Relaxed structures: PtIn2

In PtIn2, one Pt atom in 8 was replaced by V or Hf. All runs used one cell of 24 atoms, in which the atoms and the lattice relaxed.

PtIn2 (Fm-3m), relaxed in r2SCAN+D3(BJ)-ATM:
{"group": "Fm-3m", "cell": {"a": 6.383}, "sites": [["In", "8c", 0.25, 0.25, 0.25], ["Pt", "4a", 0, 0, 0]]}

V substituting for Pt in PtIn2 (Fm-3m), 1 in 8, spin-polarized, relaxed in r2SCAN:
{"group": "Fm-3m", "cell": {"a": 12.863}, "sites": [["In", "32f", 0.1248, 0.1248, 0.3752], ["In", "32f", 0.1266, 0.1266, 0.1266], ["Pt", "4b", 0, 0, 0.5], ["Pt", "24d", 0, 0.25, 0.25], ["V", "4a", 0, 0, 0]]}

V substituting for Pt in PtIn2 (Fm-3m), 1 in 8, spin-polarized, relaxed in PBEsol:
{"group": "Fm-3m", "cell": {"a": 12.781}, "sites": [["In", "32f", 0.125, 0.125, 0.375], ["In", "32f", 0.1256, 0.1256, 0.1256], ["Pt", "4b", 0, 0, 0.5], ["Pt", "24d", 0, 0.25, 0.25], ["V", "4a", 0, 0, 0]]}

V substituting for Pt in PtIn2 (Fm-3m), 1 in 8, spin-polarized, relaxed in r2SCAN+D3(BJ)-ATM:
{"group": "Fm-3m", "cell": {"a": 12.817}, "sites": [["In", "32f", 0.1248, 0.1248, 0.3752], ["In", "32f", 0.1264, 0.1264, 0.1264], ["Pt", "4b", 0, 0, 0.5], ["Pt", "24d", 0, 0.25, 0.25], ["V", "4a", 0, 0, 0]]}

Hf substituting for Pt in PtIn2 (Fm-3m), 1 in 8, relaxed in r2SCAN:
{"group": "Fm-3m", "cell": {"a": 12.947}, "sites": [["Hf", "4a", 0, 0, 0], ["In", "32f", 0.1239, 0.1239, 0.3761], ["In", "32f", 0.1309, 0.1309, 0.1309], ["Pt", "4b", 0, 0, 0.5], ["Pt", "24d", 0, 0.25, 0.25]]}

Hf substituting for Pt in PtIn2 (Fm-3m), 1 in 8, relaxed in PBEsol:
{"group": "Fm-3m", "cell": {"a": 12.877}, "sites": [["Hf", "4a", 0, 0, 0], ["In", "32f", 0.124, 0.124, 0.376], ["In", "32f", 0.1306, 0.1306, 0.1306], ["Pt", "4b", 0, 0, 0.5], ["Pt", "24d", 0, 0.25, 0.25]]}

Hf substituting for Pt in PtIn2 (Fm-3m), 1 in 8, relaxed in r2SCAN+D3(BJ)-ATM:
{"group": "Fm-3m", "cell": {"a": 12.902}, "sites": [["Hf", "4a", 0, 0, 0], ["In", "32f", 0.1239, 0.1239, 0.3761], ["In", "32f", 0.1308, 0.1308, 0.1308], ["Pt", "4b", 0, 0, 0.5], ["Pt", "24d", 0, 0.25, 0.25]]}

Hf substituting for Pt in PtIn2 (Fm-3m), 1 in 8, relaxed in HSE06:
{"group": "Fm-3m", "cell": {"a": 12.957}, "sites": [["Hf", "4a", 0, 0, 0], ["In", "32f", 0.1237, 0.1237, 0.3763], ["In", "32f", 0.1315, 0.1315, 0.1315], ["Pt", "4b", 0, 0, 0.5], ["Pt", "24d", 0, 0.25, 0.25]]}
